Relaxed structures: Hf3Zr2SSe9

In Hf3Zr2SSe9, every Hf atom was replaced by Ti or Sn. Each began in the structure of Hf3Zr2SSe9, and the atoms and the lattice relaxed within its symmetry.

Hf3Zr2SSe9 (P3m1), relaxed in rev-vdW-DF2 (VASP):
{"group": "P3m1", "cell": {"a": 3.735, "c": 30.624}, "sites": [["Hf", "1a", 0, 0, 0.0038], ["Hf", "1a", 0, 0, 0.3991], ["Hf", "1a", 0, 0, 0.6003], ["S", "1b", "1/3", "2/3", 0.0486], ["Se", "1b", "1/3", "2/3", 0.2503], ["Se", "1b", "1/3", "2/3", 0.4507], ["Se", "1b", "1/3", "2/3", 0.652], ["Se", "1b", "1/3", "2/3", 0.8541], ["Se", "1c", "2/3", "1/3", 0.1452], ["Se", "1c", "2/3", "1/3", 0.3474], ["Se", "1c", "2/3", "1/3", 0.5487], ["Se", "1c", "2/3", "1/3", 0.7491], ["Se", "1c", "2/3", "1/3", 0.9514], ["Zr", "1a", 0, 0, 0.1977], ["Zr", "1a", 0, 0, 0.8016]]}

Ti3Zr2SSe9 (P3m1), relaxed in rev-vdW-DF2 (VASP):
{"group": "P3m1", "cell": {"a": 3.608, "c": 29.969}, "sites": [["S", "1b", "1/3", "2/3", 0.0473], ["Se", "1b", "1/3", "2/3", 0.2543], ["Se", "1b", "1/3", "2/3", 0.4517], ["Se", "1b", "1/3", "2/3", 0.6486], ["Se", "1b", "1/3", "2/3", 0.8563], ["Se", "1c", "2/3", "1/3", 0.1429], ["Se", "1c", "2/3", "1/3", 0.3507], ["Se", "1c", "2/3", "1/3", 0.5477], ["Se", "1c", "2/3", "1/3", 0.7449], ["Se", "1c", "2/3", "1/3", 0.9526], ["Ti", "1a", 0, 0, 0.0046], ["Ti", "1a", 0, 0, 0.4012], ["Ti", "1a", 0, 0, 0.5982], ["Zr", "1a", 0, 0, 0.1985], ["Zr", "1a", 0, 0, 0.8006]]}

Sn3Zr2SSe9 (P3m1), relaxed in rev-vdW-DF2 (VASP):
{"group": "P3m1", "cell": {"a": 3.806, "c": 30.528}, "sites": [["S", "1b", "1/3", "2/3", 0.0514], ["Se", "1b", "1/3", "2/3", 0.2484], ["Se", "1b", "1/3", "2/3", 0.4513], ["Se", "1b", "1/3", "2/3", 0.6536], ["Se", "1b", "1/3", "2/3", 0.854], ["Se", "1c", "2/3", "1/3", 0.1451], ["Se", "1c", "2/3", "1/3", 0.3453], ["Se", "1c", "2/3", "1/3", 0.5476], ["Se", "1c", "2/3", "1/3", 0.7506], ["Se", "1c", "2/3", "1/3", 0.9511], ["Sn", "1a", 0, 0, 0.0038], ["Sn", "1a", 0, 0, 0.3982], ["Sn", "1a", 0, 0, 0.6006], ["Zr", "1a", 0, 0, 0.1967], ["Zr", "1a", 0, 0, 0.8023]]}

Ti3Zr2SSe9 (P3m1), held on the lattice of Hf3Zr2SSe9, relaxed in r2SCAN+D3(BJ) (VASP):
{"group": "P3m1", "cell": {"a": 3.748, "c": 30.773}, "sites": [["S", "1b", "1/3", "2/3", 0.044], ["Se", "1b", "1/3", "2/3", 0.251], ["Se", "1b", "1/3", "2/3", 0.4485], ["Se", "1b", "1/3", "2/3", 0.6444], ["Se", "1b", "1/3", "2/3", 0.8514], ["Se", "1c", "2/3", "1/3", 0.1476], ["Se", "1c", "2/3", "1/3", 0.3549], ["Se", "1c", "2/3", "1/3", 0.5507], ["Se", "1c", "2/3", "1/3", 0.748], ["Se", "1c", "2/3", "1/3", 0.9563], ["Ti", "1a", 0, 0, 0.0048], ["Ti", "1a", 0, 0, 0.4017], ["Ti", "1a", 0, 0, 0.5976], ["Zr", "1a", 0, 0, 0.1993], ["Zr", "1a", 0, 0, 0.7997]]}

Ti3Zr2SSe9 (P3m1), held on the lattice of Hf3Zr2SSe9, relaxed in rev-vdW-DF2 (VASP):
{"group": "P3m1", "cell": {"a": 3.736, "c": 30.618}, "sites": [["S", "1b", "1/3", "2/3", 0.0442], ["Se", "1b", "1/3", "2/3", 0.2527], ["Se", "1b", "1/3", "2/3", 0.45], ["Se", "1b", "1/3", "2/3", 0.6453], ["Se", "1b", "1/3", "2/3", 0.8521], ["Se", "1c", "2/3", "1/3", 0.1472], ["Se", "1c", "2/3", "1/3", 0.3542], ["Se", "1c", "2/3", "1/3", 0.5496], ["Se", "1c", "2/3", "1/3", 0.7466], ["Se", "1c", "2/3", "1/3", 0.9547], ["Ti", "1a", 0, 0, 0.0046], ["Ti", "1a", 0, 0, 0.402], ["Ti", "1a", 0, 0, 0.5975], ["Zr", "1a", 0, 0, 0.1999], ["Zr", "1a", 0, 0, 0.7994]]}
